Relaxed structures: LuZrPtAu3

Hydrostatic pressure was applied to LuZrPtAu3. The atoms and the lattice relaxed at each pressure.

LuZrPtAu3 (Cm), at 4 GPa, relaxed in PBE:
{"group": "Cm", "cell": {"a": 9.48, "b": 3.561, "c": 7.182, "beta": 111.86}, "sites": [["Au", "2a", 0.162, 0.5, 0.3398], ["Au", "2a", 0.169, 0.5, 0.8267], ["Au", "2a", 0.3333, 0, 0.1748], ["Lu", "2a", 0.4967, 0.5, 0.9928], ["Pt", "2a", 0.3416, 0, 0.6579], ["Zr", "2a", 0.4975, 0.5, 0.508]]}

LuZrPtAu3 (Cm), at 8 GPa, relaxed in PBE:
{"group": "Cm", "cell": {"a": 9.417, "b": 3.528, "c": 7.118, "beta": 111.83}, "sites": [["Au", "2a", 0.1623, 0.5, 0.3391], ["Au", "2a", 0.1692, 0.5, 0.8276], ["Au", "2a", 0.3331, 0, 0.174], ["Lu", "2a", 0.4968, 0.5, 0.9932], ["Pt", "2a", 0.3408, 0, 0.6585], ["Zr", "2a", 0.4978, 0.5, 0.5076]]}

LuZrPtAu3 (Cm), at 16 GPa, relaxed in PBE:
{"group": "Cm", "cell": {"a": 9.312, "b": 3.471, "c": 7.011, "beta": 111.79}, "sites": [["Au", "2a", 0.1628, 0.5, 0.338], ["Au", "2a", 0.1694, 0.5, 0.8289], ["Au", "2a", 0.3328, 0, 0.1729], ["Lu", "2a", 0.4971, 0.5, 0.9937], ["Pt", "2a", 0.3396, 0, 0.6594], ["Zr", "2a", 0.4983, 0.5, 0.5071]]}
